Relaxed structures: La2Cr2CSi2

In La2Cr2CSi2, a fraction x of the La atoms was replaced by Lu. Every composition used one cell of 14 atoms with 4 of these sites, and the atoms and the lattice relaxed.

La3LuCr4C2Si4 (Amm2), relaxed in PBEsol:
{"group": "Amm2", "cell": {"a": 5.577, "b": 5.579, "c": 15.356}, "sites": [["C", "2a", 0, 0, 0.9985], ["C", "2b", 0.5, 0, 0.5009], ["Cr", "8f", 0.2502, 0.2495, 0.5011], ["La", "2a", 0, 0, 0.8318], ["La", "2b", 0.5, 0, 0.3334], ["La", "2b", 0.5, 0, 0.6693], ["Lu", "2a", 0, 0, 0.1501], ["Si", "2a", 0, 0, 0.408], ["Si", "2a", 0, 0, 0.5992], ["Si", "2b", 0.5, 0, 0.0993], ["Si", "2b", 0.5, 0, 0.9052]]}

La3LuCr4C2Si4 (Amm2), relaxed in r2SCAN+rVV10:
{"group": "Amm2", "cell": {"a": 5.612, "b": 5.616, "c": 15.565}, "sites": [["C", "2a", 0, 0, 0.9982], ["C", "2b", 0.5, 0, 0.5011], ["Cr", "8f", 0.2506, 0.2496, 0.501], ["La", "2a", 0, 0, 0.8333], ["La", "2b", 0.5, 0, 0.3351], ["La", "2b", 0.5, 0, 0.6678], ["Lu", "2a", 0, 0, 0.1471], ["Si", "2a", 0, 0, 0.4098], ["Si", "2a", 0, 0, 0.5986], ["Si", "2b", 0.5, 0, 0.0988], ["Si", "2b", 0.5, 0, 0.906]]}

La3LuCr4C2Si4 (Amm2), relaxed in HSE06:
{"group": "Amm2", "cell": {"a": 5.602, "b": 5.634, "c": 15.647}, "sites": [["C", "2a", 0, 0, 0.9983], ["C", "2b", 0.5, 0, 0.5011], ["Cr", "8f", 0.2508, 0.2498, 0.5008], ["La", "2a", 0, 0, 0.8366], ["La", "2b", 0.5, 0, 0.3389], ["La", "2b", 0.5, 0, 0.6638], ["Lu", "2a", 0, 0, 0.1456], ["Si", "2a", 0, 0, 0.4099], ["Si", "2a", 0, 0, 0.5979], ["Si", "2b", 0.5, 0, 0.0981], ["Si", "2b", 0.5, 0, 0.9067]]}

LaLuCr2CSi2 (Cmcm), relaxed in PBEsol:
{"group": "Cmcm", "cell": {"a": 5.543, "b": 14.909, "c": 5.543}, "sites": [["C", "4c", 0, 0.2516, 0.75], ["Cr", "8d", 0.25, 0.25, 0], ["La", "4c", 0, 0.4248, 0.75], ["Lu", "4c", 0, 0.0944, 0.75], ["Si", "4c", 0, 0.1489, 0.25], ["Si", "4c", 0, 0.3512, 0.25]]}

LaLuCr2CSi2 (Cmcm), relaxed in r2SCAN+rVV10:
{"group": "Cmcm", "cell": {"a": 5.577, "b": 15.062, "c": 5.576}, "sites": [["C", "4c", 0, 0.2481, 0.75], ["Cr", "8d", 0.25, 0.25, 0], ["La", "4c", 0, 0.0758, 0.75], ["Lu", "4c", 0, 0.4033, 0.75], ["Si", "4c", 0, 0.149, 0.25], ["Si", "4c", 0, 0.3501, 0.25]]}

LaLuCr2CSi2 (Cmcm), relaxed in HSE06:
{"group": "Cmcm", "cell": {"a": 5.581, "b": 15.161, "c": 5.567}, "sites": [["C", "4c", 0, 0.2479, 0.75], ["Cr", "8d", 0.25, 0.25, 0], ["La", "4c", 0, 0.0785, 0.75], ["Lu", "4c", 0, 0.4016, 0.75], ["Si", "4c", 0, 0.1493, 0.25], ["Si", "4c", 0, 0.3489, 0.25]]}

LaLu3Cr4C2Si4 (Amm2), relaxed in PBEsol:
{"group": "Amm2", "cell": {"a": 5.521, "b": 5.523, "c": 14.336}, "sites": [["C", "2a", 0, 0, 0.0019], ["C", "2b", 0.5, 0, 0.5004], ["Cr", "8f", 0.2507, 0.2491, 0.0008], ["La", "2a", 0, 0, 0.8231], ["Lu", "2a", 0, 0, 0.1643], ["Lu", "2b", 0.5, 0, 0.3359], ["Lu", "2b", 0.5, 0, 0.6641], ["Si", "2a", 0, 0, 0.3943], ["Si", "2a", 0, 0, 0.6065], ["Si", "2b", 0.5, 0, 0.1122], ["Si", "2b", 0.5, 0, 0.8942]]}

LaLu3Cr4C2Si4 (Amm2), relaxed in r2SCAN+rVV10:
{"group": "Amm2", "cell": {"a": 5.553, "b": 5.557, "c": 14.429}, "sites": [["C", "2a", 0, 0, 0.0016], ["C", "2b", 0.5, 0, 0.5006], ["Cr", "8f", 0.2506, 0.249, 0.0007], ["La", "2a", 0, 0, 0.8234], ["Lu", "2a", 0, 0, 0.1628], ["Lu", "2b", 0.5, 0, 0.3374], ["Lu", "2b", 0.5, 0, 0.6627], ["Si", "2a", 0, 0, 0.3947], ["Si", "2a", 0, 0, 0.6061], ["Si", "2b", 0.5, 0, 0.113], ["Si", "2b", 0.5, 0, 0.8948]]}

LaLu3Cr4C2Si4 (Amm2), relaxed in HSE06:
{"group": "Amm2", "cell": {"a": 5.559, "b": 5.567, "c": 14.546}, "sites": [["C", "2a", 0, 0, 0.0003], ["C", "2b", 0.5, 0, 0.5007], ["Cr", "8f", 0.2503, 0.2494, 0.0006], ["La", "2a", 0, 0, 0.8262], ["Lu", "2a", 0, 0, 0.1595], ["Lu", "2b", 0.5, 0, 0.3402], ["Lu", "2b", 0.5, 0, 0.6606], ["Si", "2a", 0, 0, 0.3963], ["Si", "2a", 0, 0, 0.6062], ["Si", "2b", 0.5, 0, 0.1109], ["Si", "2b", 0.5, 0, 0.8966]]}

Lu2Cr2CSi2 (Fmmm), relaxed in r2SCAN:
{"group": "Fmmm", "cell": {"a": 5.519, "b": 5.521, "c": 13.967}, "sites": [["C", "4a", 0, 0, 0], ["Cr", "8e", 0.25, 0.25, 0], ["Lu", "8i", 0, 0, 0.1682], ["Si", "8i", 0, 0, 0.3858]]}

Lu2Cr2CSi2 (Fmmm), relaxed in PBEsol:
{"group": "Fmmm", "cell": {"a": 5.475, "b": 5.477, "c": 13.863}, "sites": [["C", "4a", 0, 0, 0], ["Cr", "8e", 0.25, 0.25, 0], ["Lu", "8i", 0, 0, 0.1693], ["Si", "8i", 0, 0, 0.3853]]}

Lu2Cr2CSi2 (Fmmm), relaxed in r2SCAN+rVV10:
{"group": "Fmmm", "cell": {"a": 5.504, "b": 5.505, "c": 13.925}, "sites": [["C", "4a", 0, 0, 0], ["Cr", "8e", 0.25, 0.25, 0], ["Lu", "8i", 0, 0, 0.1686], ["Si", "8i", 0, 0, 0.3854]]}

Lu2Cr2CSi2 (Fmmm), relaxed in HSE06:
{"group": "Fmmm", "cell": {"a": 5.526, "b": 5.528, "c": 14.003}, "sites": [["C", "4a", 0, 0, 0], ["Cr", "8e", 0.25, 0.25, 0], ["Lu", "8i", 0, 0, 0.1663], ["Si", "8i", 0, 0, 0.3876]]}
